Relaxed structures: Co2N

Biaxial strain was applied to Co2N in the (001) plane. Positive strain is tensile. The atoms and the rest of the lattice relaxed, so that the only stress is the imposed one.

Co2N (Pnnm), relaxed in LDA (VASP):
{"group": "Pnnm", "cell": {"a": 4.179, "b": 4.453, "c": 2.777}, "sites": [["Co", "4g", 0.2315, 0.8259, 0.5], ["N", "2a", 0, 0, 0]]}

Co2N (Pnnm), relaxed in r2SCAN+rVV10 (our DFT code):
{"group": "Pnnm", "cell": {"a": 4.189, "b": 4.543, "c": 2.78}, "sites": [["Co", "4g", 0.2361, 0.8279, 0.5], ["N", "2a", 0, 0, 0]]}

Co2N (Pnnm), relaxed in mBEEF (VASP):
{"group": "Pnnm", "cell": {"a": 4.111, "b": 4.612, "c": 2.765}, "sites": [["Co", "4g", 0.2429, 0.8337, 0.5], ["N", "2a", 0, 0, 0]]}

Co2N (Pnnm), relaxed in rev-vdW-DF2 (CP2K):
{"group": "Pnnm", "cell": {"a": 4.215, "b": 4.554, "c": 2.812}, "sites": [["Co", "4g", 0.2364, 0.8285, 0.5], ["N", "2a", 0, 0, 0]]}

Co2N (Pnnm), +0.8% biaxial strain in the (001) plane, relaxed in r2SCAN (our DFT code):
{"group": "Pnnm", "cell": {"a": 4.236, "b": 4.59, "c": 2.767}, "sites": [["Co", "4g", 0.2343, 0.8259, 0.5], ["N", "2a", 0, 0, 0]]}

Co2N (Pnnm), +0.8% biaxial strain in the (001) plane, relaxed in PBEsol (our DFT code):
{"group": "Pnnm", "cell": {"a": 4.255, "b": 4.52, "c": 2.769}, "sites": [["Co", "4g", 0.2296, 0.8229, 0.5], ["N", "2a", 0, 0, 0]]}

Co2N (Pnnm), +0.8% biaxial strain in the (001) plane, relaxed in LDA (VASP):
{"group": "Pnnm", "cell": {"a": 4.212, "b": 4.489, "c": 2.754}, "sites": [["Co", "4g", 0.2308, 0.824, 0.5], ["N", "2a", 0, 0, 0]]}

Co2N (Pnnm), +0.8% biaxial strain in the (001) plane, relaxed in r2SCAN+rVV10 (our DFT code):
{"group": "Pnnm", "cell": {"a": 4.223, "b": 4.58, "c": 2.758}, "sites": [["Co", "4g", 0.2357, 0.8265, 0.5], ["N", "2a", 0, 0, 0]]}

Co2N (Pnnm), +0.8% biaxial strain in the (001) plane, relaxed in mBEEF (VASP):
{"group": "Pnnm", "cell": {"a": 4.144, "b": 4.649, "c": 2.746}, "sites": [["Co", "4g", 0.2426, 0.8328, 0.5], ["N", "2a", 0, 0, 0]]}

Co2N (Pnnm), +0.8% biaxial strain in the (001) plane, relaxed in HSE06 (our DFT code):
{"group": "Pnnm", "cell": {"a": 4.107, "b": 4.706, "c": 2.721}, "sites": [["Co", "4g", 0.2445, 0.8334, 0.5], ["N", "2a", 0, 0, 0]]}

Co2N (Pnnm), +1.6% biaxial strain in the (001) plane, relaxed in r2SCAN (our DFT code):
{"group": "Pnnm", "cell": {"a": 4.269, "b": 4.626, "c": 2.746}, "sites": [["Co", "4g", 0.2335, 0.8245, 0.5], ["N", "2a", 0, 0, 0]]}

Co2N (Pnnm), +1.6% biaxial strain in the (001) plane, relaxed in PBEsol (our DFT code):
{"group": "Pnnm", "cell": {"a": 4.289, "b": 4.556, "c": 2.747}, "sites": [["Co", "4g", 0.2288, 0.8212, 0.5], ["N", "2a", 0, 0, 0]]}

Co2N (Pnnm), +1.6% biaxial strain in the (001) plane, relaxed in LDA (VASP):
{"group": "Pnnm", "cell": {"a": 4.245, "b": 4.525, "c": 2.73}, "sites": [["Co", "4g", 0.23, 0.8221, 0.5], ["N", "2a", 0, 0, 0]]}

Co2N (Pnnm), +1.6% biaxial strain in the (001) plane, relaxed in r2SCAN+rVV10 (our DFT code):
{"group": "Pnnm", "cell": {"a": 4.257, "b": 4.616, "c": 2.736}, "sites": [["Co", "4g", 0.2351, 0.825, 0.5], ["N", "2a", 0, 0, 0]]}

Co2N (Pnnm), +1.6% biaxial strain in the (001) plane, relaxed in mBEEF (VASP):
{"group": "Pnnm", "cell": {"a": 4.177, "b": 4.685, "c": 2.724}, "sites": [["Co", "4g", 0.2429, 0.8325, 0.5], ["N", "2a", 0, 0, 0]]}

Co2N (Pnnm), +1.6% biaxial strain in the (001) plane, relaxed in HSE06 (our DFT code):
{"group": "Pnnm", "cell": {"a": 4.14, "b": 4.743, "c": 2.701}, "sites": [["Co", "4g", 0.2452, 0.8326, 0.5], ["N", "2a", 0, 0, 0]]}

Co2N (Pnnm), +2.4% biaxial strain in the (001) plane, relaxed in r2SCAN (our DFT code):
{"group": "Pnnm", "cell": {"a": 4.303, "b": 4.663, "c": 2.725}, "sites": [["Co", "4g", 0.2327, 0.8229, 0.5], ["N", "2a", 0, 0, 0]]}

Co2N (Pnnm), +2.4% biaxial strain in the (001) plane, relaxed in PBEsol (our DFT code):
{"group": "Pnnm", "cell": {"a": 4.323, "b": 4.592, "c": 2.723}, "sites": [["Co", "4g", 0.2281, 0.8191, 0.5], ["N", "2a", 0, 0, 0]]}

Co2N (Pnnm), +2.4% biaxial strain in the (001) plane, relaxed in LDA (VASP):
{"group": "Pnnm", "cell": {"a": 4.279, "b": 4.56, "c": 2.706}, "sites": [["Co", "4g", 0.2293, 0.8198, 0.5], ["N", "2a", 0, 0, 0]]}

Co2N (Pnnm), +2.4% biaxial strain in the (001) plane, relaxed in r2SCAN+rVV10 (our DFT code):
{"group": "Pnnm", "cell": {"a": 4.29, "b": 4.652, "c": 2.715}, "sites": [["Co", "4g", 0.2345, 0.8235, 0.5], ["N", "2a", 0, 0, 0]]}

Co2N (Pnnm), +2.4% biaxial strain in the (001) plane, relaxed in mBEEF (VASP):
{"group": "Pnnm", "cell": {"a": 4.21, "b": 4.722, "c": 2.7}, "sites": [["Co", "4g", 0.2443, 0.8322, 0.5], ["N", "2a", 0, 0, 0]]}

Co2N (Pnnm), +2.4% biaxial strain in the (001) plane, relaxed in HSE06 (our DFT code):
{"group": "Pnnm", "cell": {"a": 4.172, "b": 4.781, "c": 2.679}, "sites": [["Co", "4g", 0.2475, 0.8316, 0.5], ["N", "2a", 0, 0, 0]]}

Co2N (Pnnm), +2.4% biaxial strain in the (001) plane, relaxed in rev-vdW-DF2 (CP2K):
{"group": "Pnnm", "cell": {"a": 4.316, "b": 4.664, "c": 2.741}, "sites": [["Co", "4g", 0.2345, 0.8222, 0.5], ["N", "2a", 0, 0, 0]]}

Co2N (Pnnm), +2.4% biaxial strain in the (001) plane, other dimensions held, relaxed in r2SCAN (our DFT code):
{"group": "Pnnm", "cell": {"a": 4.303, "b": 4.663, "c": 2.788}, "sites": [["Co", "4g", 0.2275, 0.8225, 0.5], ["N", "2a", 0, 0, 0]]}

Co2N (Pnnm), +2.4% biaxial strain in the (001) plane, other dimensions held, relaxed in PBEsol (our DFT code):
{"group": "Pnnm", "cell": {"a": 4.323, "b": 4.592, "c": 2.792}, "sites": [["Co", "4g", 0.2223, 0.8185, 0.5], ["N", "2a", 0, 0, 0]]}

Co2N (Pnnm), +2.4% biaxial strain in the (001) plane, other dimensions held, relaxed in LDA (VASP):
{"group": "Pnnm", "cell": {"a": 4.279, "b": 4.56, "c": 2.777}, "sites": [["Co", "4g", 0.2231, 0.819, 0.5], ["N", "2a", 0, 0, 0]]}

Co2N (Pnnm), +2.4% biaxial strain in the (001) plane, other dimensions held, relaxed in r2SCAN+rVV10 (our DFT code):
{"group": "Pnnm", "cell": {"a": 4.29, "b": 4.652, "c": 2.78}, "sites": [["Co", "4g", 0.229, 0.8229, 0.5], ["N", "2a", 0, 0, 0]]}

Co2N (Pnnm), +2.4% biaxial strain in the (001) plane, other dimensions held, relaxed in mBEEF (VASP):
{"group": "Pnnm", "cell": {"a": 4.21, "b": 4.722, "c": 2.765}, "sites": [["Co", "4g", 0.2377, 0.8319, 0.5], ["N", "2a", 0, 0, 0]]}

Co2N (Pnnm), +2.4% biaxial strain in the (001) plane, other dimensions held, relaxed in HSE06 (our DFT code):
{"group": "Pnnm", "cell": {"a": 4.172, "b": 4.781, "c": 2.741}, "sites": [["Co", "4g", 0.2411, 0.8325, 0.5], ["N", "2a", 0, 0, 0]]}
